Computed properties of Ru3Cu2Al5 (P4/mmm)

This crystal was modelled from Ru3Ir2Al5 (P4/mmm; itself made from RuAl by substitution) by replacing Ir by Rh, then replacing Rh by Cu.

Method
Structure relaxed by PBEsol in our DFT code. Relaxed separately: the machine-learned potential PET-MAD-S 1.6, r2SCAN (our DFT code) and RPBE (VASP).

Computing times, on virtual CPUs of a shared Intel Xeon (Granite Rapids) server
Method | k-points | One run
PBEsol (our DFT code) | 11×11×2 | 75 s on 1 CPU
RPBE (VASP) | 11×11×2 | not given
r2SCAN (our DFT code) | 11×11×2 | 44 s on 1 CPU
PET-MAD-S 1.6 | n/a | under 1 s on 1 CPU
One run is the wall time to compute the 10-atom cell from scratch, at fixed geometry with those k-points, plus any analysis of its bands, orbitals and charges, which differs between methods.

The density of states is a broadened average over interpolated bands, and can be 20% or more from the value at the Fermi level itself.

Structure
The crystal is tetragonal (P4/mmm). Its primitive cell in JSON:
{"lattice_angstrom": [[0.0, 0.0, 3.0395], [-3.0395, 0.0, 0.0], [0.0, -14.174, 0.0]], "species": ["Al", "Al", "Al", "Al", "Al", "Ru", "Ru", "Ru", "Cu", "Cu"], "fractional": [[0.0, 0.0, 0.9034], [0.0, 0.0, 0.0966], [0.0, 0.0, 0.3036], [0.0, 0.0, 0.5], [0.0, 0.0, 0.6964], [0.5, 0.5, 0.0], [0.5, 0.5, 0.3944], [0.5, 0.5, 0.6056], [0.5, 0.5, 0.1984], [0.5, 0.5, 0.8016]]}

Properties
Property | PBEsol | PET-MAD-S 1.6 | r2SCAN | RPBE
Formation energy (eV/atom) | −0.544 | −0.621 | −0.611 | −0.537
Volume per atom (Å³) | 13.09 | 13.11 | 13.17 | 13.78
Bulk modulus (GPa) | n/a | 163 | n/a | n/a
Density of states within 0.4 eV of E_F (states/eV per atom) | 0.37 | n/a | 0.33 | 0.38

It has no band gap in PBEsol.

Stability
At 0 K, PBEsol finds no imaginary vibration at the zone centre.